Tetragonal Y2LaInO from first principles

This crystal was derived from Y2ScInO (P4/mmm) by replacing Sc by La.

Our DFT code relaxed the cell in r2SCAN, with our DFT code's soft PAW datasets, plane waves to 500 eV, Gaussian smearing of 0.1 eV. A copy was also relaxed with PBEsol (our DFT code).

Computing times, on virtual CPUs of a shared AMD EPYC server
Method | k-points | One run
r2SCAN (our DFT code) | 8×8×9 | 26 s on 1 CPU
PBEsol (our DFT code) | 8×8×9 | 20 s on 1 CPU
r2SCAN+D3(BJ)-ATM (our DFT code) | 8×8×9 | 21 s on 1 CPU
mBEEF (VASP) | 8×8×9 | not given
HSE06 (our DFT code) | 7×7×7 | 28 s on 4 CPUs
HSEsol (our DFT code) | 7×7×7 | 30 s on 4 CPUs
One run is the wall time to compute the 5-atom cell from scratch, at fixed geometry with those k-points, plus any analysis of its bands, orbitals and charges, which differs between methods.

The plasma energy is the unscreened one, from the bands' slopes on the Fermi surface, which was sampled on a fine grid of its own, and not on the k-mesh. It is not the plasmon's energy, which is shifted by transitions between bands. Among metals that have been measured, Drude fits to optical data mostly come within 10% of such values for simple and noble metals. They are up to about 40% lower for transition metals and their compounds, and lower still for strongly correlated ones. The mean over directions is a root mean square. The resistivity is only the part that phonons cause in a perfect, ordered crystal, by the Boltzmann equation with harmonic phonons and no thermal expansion. In tests, half of 74 compounds measured 1.1 to 2 times r2SCAN's value, or 1.2 to 2.1 times PBEsol's, in part from their defects. A quarter measured more, carbides often several times as much, and a few about a third less than was computed. Oxides are less sure: in IrO₂, both functionals give only about a quarter of a clean crystal's value. The mean over directions is the inverse of the mean conductivity, and is near a polycrystal's value.

Formation energy (eV/atom): r2SCAN gives −1.557, PBEsol gives −1.484
Volume per atom (Å³): r2SCAN gives 23.40, PBEsol gives 22.55
Resistivity from phonons at 300 K (mean over directions), in μΩ cm: PBEsol gives 26.6
Drude plasma energy (mean over directions), in eV: r2SCAN gives 3.84, PBEsol gives 3.89

It has no band gap in r2SCAN. It has none in HSE06 or HSEsol either.

At 0 K, PBEsol finds no imaginary vibration in a supercell of 135 atoms, though the machine-learned potential SevenNet-l3i5 finds it unstable, with imaginary vibration in a supercell of 40 atoms (down to 67i cm⁻¹).

The crystal is tetragonal (P4/mmm). Its primitive cell in extended XYZ format, in Å:
5
Lattice="4.825 0 0 0 4.825 0 0 0 5.0259" pbc="T T T"
O 0 0 2.513
La 0 0 0
Y 0 2.412 2.513
Y 2.412 0 2.513
In 2.412 2.412 0